Relaxed structures: Zn4STe3

One point defect at a time was put into Zn4STe3: S vacancy; Zn vacancy (site 4 of 4); Zn-on-Te antisite (site 3 of 3). The perfect cell has 32 atoms. Its lattice was held, and the atoms relaxed.

A neutral S vacancy in Zn4STe3 (R3m), 32-atom cell, relaxed in r2SCAN:
31
Lattice="-4.207 7.2867 0 -4.207 -7.2867 0 0 4.8578 13.7047" pbc="T T T"
Te -4.287 -2.435 1.021
Te -6.284 1.198 0.953
Te -2.14 1.285 1.021
Te -4.543 5.05 1.1
Zn -4.158 -4.888 1.933
Zn -6.466 -1.271 1.85
Zn -4.237 2.59 1.85
Zn -2.544 -0.961 2.411
S -6.291 -1.265 4.2
S -4.155 2.435 4.2
S -4.041 -4.955 4.28
Zn -3.657 -0.319 4.536
Zn -6.196 2.989 5.034
Zn -2.589 3.922 5.014
Zn -3.584 7.513 5.034
Te -4.179 -0.018 7.315
Te -2.055 3.614 7.532
Te -6.265 3.638 7.554
Te -4.181 7.247 7.554
Zn -4.182 -2.362 8.436
Zn -2.15 1.157 8.436
Zn -6.25 1.178 8.505
Zn -4.131 4.813 8.529
Te -4.233 -2.4 11.077
Te -2.142 1.22 11.077
Te -4.208 4.857 11.14
Te -6.376 1.251 11.154
Zn -6.33 6.082 12.042
Zn -4.236 2.419 12.095
Zn -2.111 6.1 12.095
Zn -4.312 9.775 12.141

A neutral S vacancy in Zn4STe3 (R3m), 32-atom cell, relaxed in PBEsol:
31
Lattice="-4.1746 7.2307 0 -4.1746 -7.2307 0 0 4.8204 13.6063" pbc="T T T"
Te -4.249 -2.416 1.01
Te -6.229 1.185 0.95
Te -2.121 1.27 1.01
Te -4.528 5.023 1.104
Zn -6.418 -1.268 1.838
Zn -4.199 2.574 1.838
Zn -4.124 -4.851 1.919
Zn -2.525 -0.954 2.404
S -6.215 -1.253 4.171
S -4.111 2.392 4.171
S -4.034 -4.903 4.254
Zn -3.682 -0.286 4.484
Zn -6.147 2.971 4.997
Zn -2.502 3.854 4.963
Zn -3.56 7.452 4.997
Te -4.159 -0.01 7.248
Te -6.216 3.613 7.503
Te -2.027 3.579 7.483
Te -4.151 7.189 7.503
Zn -4.146 -2.334 8.376
Zn -2.14 1.14 8.376
Zn -6.206 1.171 8.448
Zn -4.092 4.771 8.463
Te -4.2 -2.379 10.997
Te -2.128 1.21 10.997
Te -6.338 1.248 11.078
Te -4.174 4.819 11.058
Zn -4.206 2.399 12.006
Zn -6.281 6.035 11.959
Zn -2.095 6.056 12.006
Zn -4.288 9.705 12.063

A neutral Zn vacancy (site 4 of 4) in Zn4STe3 (R3m), 32-atom cell, relaxed in r2SCAN:
{"group": "R3m", "cell": {"a": 8.414, "c": 41.114}, "sites": [["S", "3a", 0, 0, 0.9368], ["S", "9b", 0.1676, 0.3351, 0.2708], ["Te", "3a", 0, 0, 0.1911], ["Te", "3a", 0, 0, 0.4378], ["Te", "3a", 0, 0, 0.6831], ["Te", "9b", 0.001, 0.5005, 0.4371], ["Te", "9b", 0.1673, 0.3347, 0.0166], ["Te", "9b", 0.1756, 0.3512, 0.525], ["Zn", "3a", 0, 0, 0.1273], ["Zn", "3a", 0, 0, 0.3737], ["Zn", "3a", 0, 0, 0.6179], ["Zn", "9b", 0.0004, 0.5002, 0.1289], ["Zn", "9b", 0.0169, 0.5084, 0.618], ["Zn", "9b", 0.167, 0.334, 0.7063], ["Zn", "9b", 0.1698, 0.3397, 0.2143]]}

A neutral Zn vacancy (site 4 of 4) in Zn4STe3 (R3m), 32-atom cell, relaxed in PBEsol:
{"group": "R3m", "cell": {"a": 8.349, "c": 40.819}, "sites": [["S", "3a", 0, 0, 0.936], ["S", "9b", 0.1674, 0.3348, 0.2707], ["Te", "3a", 0, 0, 0.191], ["Te", "3a", 0, 0, 0.4383], ["Te", "3a", 0, 0, 0.6829], ["Te", "9b", 0.0016, 0.5008, 0.4371], ["Te", "9b", 0.1675, 0.3351, 0.0164], ["Te", "9b", 0.1798, 0.3597, 0.5255], ["Zn", "3a", 0, 0, 0.1273], ["Zn", "3a", 0, 0, 0.3741], ["Zn", "3a", 0, 0, 0.6177], ["Zn", "9b", 0.016, 0.508, 0.6177], ["Zn", "9b", 0.1668, 0.3336, 0.4627], ["Zn", "9b", 0.167, 0.3341, 0.7063], ["Zn", "9b", 0.1709, 0.3418, 0.214]]}

A neutral Zn-on-Te antisite (site 3 of 3) in Zn4STe3 (R3m), 32-atom cell, relaxed in r2SCAN:
{"group": "R3m", "cell": {"a": 8.414, "c": 41.114}, "sites": [["S", "3a", 0, 0, 0.4378], ["S", "9b", 0.0019, 0.5009, 0.4374], ["Te", "3a", 0, 0, 0.184], ["Te", "3a", 0, 0, 0.9374], ["Te", "9b", 0.0002, 0.5001, 0.1837], ["Te", "9b", 0.0002, 0.5001, 0.9379], ["Te", "9b", 0.0008, 0.5004, 0.6913], ["Zn", "3a", 0, 0, 0.119], ["Zn", "3a", 0, 0, 0.3811], ["Zn", "3a", 0, 0, 0.627], ["Zn", "3a", 0, 0, 0.6882], ["Zn", "3a", 0, 0, 0.8733], ["Zn", "9b", 0.0007, 0.5003, 0.6274], ["Zn", "9b", 0.0103, 0.5052, 0.3804], ["Zn", "9b", 0.1669, 0.3338, 0.2068], ["Zn", "9b", 0.167, 0.334, 0.4525]]}

A neutral Zn-on-Te antisite (site 3 of 3) in Zn4STe3 (R3m), 32-atom cell, relaxed in PBEsol:
{"group": "R3m", "cell": {"a": 8.349, "c": 40.819}, "sites": [["S", "3a", 0, 0, 0.938], ["S", "9b", 0.002, 0.501, 0.9375], ["Te", "3a", 0, 0, 0.4373], ["Te", "3a", 0, 0, 0.6841], ["Te", "9b", 0.0002, 0.5001, 0.6836], ["Te", "9b", 0.0004, 0.5002, 0.4379], ["Te", "9b", 0.0008, 0.5004, 0.1913], ["Zn", "3a", 0, 0, 0.1267], ["Zn", "3a", 0, 0, 0.1881], ["Zn", "3a", 0, 0, 0.3733], ["Zn", "3a", 0, 0, 0.6188], ["Zn", "3a", 0, 0, 0.8813], ["Zn", "9b", 0.0011, 0.5005, 0.1275], ["Zn", "9b", 0.0098, 0.5049, 0.8805], ["Zn", "9b", 0.1669, 0.3337, 0.9522], ["Zn", "9b", 0.167, 0.334, 0.7069]]}
